Relaxed structures: Y2O3

In Y2O3, a fraction x of the Y atoms was replaced by Ga. Every composition used one cell of 10 atoms with 4 of these sites, and the atoms and the lattice relaxed.

YGaO3 (R3c), relaxed in r2SCAN:
{"group": "R3c", "cell": {"a": 5.403, "c": 13.285}, "sites": [["Ga", "6a", 0, 0, 0.147], ["O", "18b", 0.0117, 0.4128, 0.9081], ["Y", "6a", 0, 0, 0.3789]]}

YGa3O6 (R3), relaxed in PBE:
{"group": "R3", "cell": {"a": 5.249, "c": 13.928}, "sites": [["Ga", "3a", 0, 0, 0.1487], ["Ga", "3a", 0, 0, 0.6413], ["Ga", "3a", 0, 0, 0.8519], ["O", "9b", 0.0099, 0.3189, 0.2452], ["O", "9b", 0.0252, 0.6167, 0.4176], ["Y", "3a", 0, 0, 0.3696]]}
